Crystal record: InGa3SbAs3 (P1)

This crystal was modelled from InAl3Sb4 (Cm; itself made from AlSb by substitution) by replacing 75% of the Sb by As in an ordered pattern, then replacing Al by Ga.

r2SCAN: meta-GGA DFT (our DFT code), gave the structure
HSE06: hybrid DFT (VASP), at the r2SCAN geometry
PBEsol: plane-wave DFT (our DFT code), relaxed for itself

Computing times, on virtual CPUs of a shared AMD EPYC server
Method | k-points | One run
r2SCAN (our DFT code) | 4×4×4 | 4.4 min on 2 CPUs
PBEsol (our DFT code) | 4×4×4 | 3.1 min on 2 CPUs
MS1 (VASP) | 4×4×4 | not given
r2SCAN+SOC (our DFT code) | 4×4×4 | 5.1 min on 6 CPUs
HSE06 (VASP) | 2×2×2 | not given
LC-ωPBE (our DFT code) | 3×3×3 | 2.8 min on 4 CPUs
One run is the wall time to compute the 16-atom cell from scratch, at fixed geometry with those k-points, plus any analysis of its bands, orbitals and charges, which differs between methods. Semilocal runs correct the energies, forces and stresses of LC-ωPBE (our DFT code) for a coarse k-mesh, and a single run's time leaves them out.

Spin-orbit coupling is left out of the properties listed below, though the crystal holds Sb.

The crystal is triclinic, P1 (No. 1), with a = 7.219 Å, b = 8.334 Å, c = 8.339 Å, α = 60.0°, β = 89.9°, γ = 73.2°. Its sites are Ga (0.998, 0.009, 0.002), (0.007, 0.489, 0.002), (0.988, 0.504, 0.501), (0.008, 0.000, 0.494), (0.505, 0.504, 0.759), (0.483, 0.991, 0.755); In (0.508, 0.503, 0.237), (0.506, 0.000, 0.251); As (0.871, 0.378, 0.815), (0.897, 0.368, 0.313), (0.892, 0.872, 0.314), (0.360, 0.887, 0.051), (0.368, 0.382, 0.047), (0.371, 0.868, 0.573); Sb (0.869, 0.874, 0.813), (0.371, 0.372, 0.574).

Method | Band gap (eV) | Formation energy (eV/atom) | Volume per atom (Å³) | Bulk modulus (GPa)
r2SCAN | 0.25 | −0.358 | 25.62 | 62
HSE06 | 0.64 | n/a | n/a | n/a
PBEsol | 0.00 | −0.214 | 25.44 | 60

The r2SCAN gap is so narrow that the bands may be crossed or inverted. LC-ωPBE typically makes a semiconductor's gap 4.5 eV too wide. The hybrid LC-ωPBE in our DFT code disagrees on the band gap, giving 5.04 eV. The tight-binding model GFN1-xTB has no result, as it failed a test of convergence.

At 0 K, PBEsol finds no imaginary vibration at the zone centre.